Relaxed structures: RuCo

Biaxial strain was applied to RuCo in the (0001) plane. Positive strain is tensile. The atoms and the rest of the lattice relaxed, so that the only stress is the imposed one.

RuCo (P3m1), -2% biaxial strain in the (0001) plane, spin-polarized, relaxed in PBEsol:
{"group": "P3m1", "cell": {"a": 2.562, "c": 16.339}, "sites": [["Co", "1a", 0, 0, 0.185], ["Co", "1a", 0, 0, 0.686], ["Co", "1a", 0, 0, 0.9358], ["Co", "1c", "2/3", "1/3", 0.5685], ["Ru", "1a", 0, 0, 0.4425], ["Ru", "1c", "2/3", "1/3", 0.0605], ["Ru", "1c", "2/3", "1/3", 0.3106], ["Ru", "1c", "2/3", "1/3", 0.8111]]}

RuCo (P3m1), -1% biaxial strain in the (0001) plane, spin-polarized, relaxed in PBEsol:
{"group": "P3m1", "cell": {"a": 2.588, "c": 16.238}, "sites": [["Co", "1a", 0, 0, 0.1849], ["Co", "1a", 0, 0, 0.6861], ["Co", "1a", 0, 0, 0.9357], ["Co", "1c", "2/3", "1/3", 0.5685], ["Ru", "1a", 0, 0, 0.4425], ["Ru", "1c", "2/3", "1/3", 0.0604], ["Ru", "1c", "2/3", "1/3", 0.3108], ["Ru", "1c", "2/3", "1/3", 0.8111]]}

RuCo (P3m1), +1% biaxial strain in the (0001) plane, spin-polarized, relaxed in PBEsol:
{"group": "P3m1", "cell": {"a": 2.64, "c": 16.032}, "sites": [["Co", "1a", 0, 0, 0.1848], ["Co", "1a", 0, 0, 0.6862], ["Co", "1a", 0, 0, 0.9355], ["Co", "1c", "2/3", "1/3", 0.5688], ["Ru", "1a", 0, 0, 0.4425], ["Ru", "1c", "2/3", "1/3", 0.0601], ["Ru", "1c", "2/3", "1/3", 0.3111], ["Ru", "1c", "2/3", "1/3", 0.811]]}

RuCo (P3m1), +2% biaxial strain in the (0001) plane, spin-polarized, relaxed in PBEsol:
{"group": "P3m1", "cell": {"a": 2.667, "c": 15.928}, "sites": [["Co", "1a", 0, 0, 0.1847], ["Co", "1a", 0, 0, 0.6863], ["Co", "1a", 0, 0, 0.9354], ["Co", "1c", "2/3", "1/3", 0.5689], ["Ru", "1a", 0, 0, 0.4426], ["Ru", "1c", "2/3", "1/3", 0.06], ["Ru", "1c", "2/3", "1/3", 0.3112], ["Ru", "1c", "2/3", "1/3", 0.8109]]}

RuCo (P3m1), +2% biaxial strain in the (0001) plane, other dimensions held, spin-polarized, relaxed in PBEsol:
{"group": "P3m1", "cell": {"a": 2.667, "c": 16.136}, "sites": [["Co", "1a", 0, 0, 0.1848], ["Co", "1a", 0, 0, 0.6864], ["Co", "1a", 0, 0, 0.9356], ["Co", "1c", "2/3", "1/3", 0.5685], ["Ru", "1a", 0, 0, 0.442], ["Ru", "1c", "2/3", "1/3", 0.0601], ["Ru", "1c", "2/3", "1/3", 0.3113], ["Ru", "1c", "2/3", "1/3", 0.8112]]}
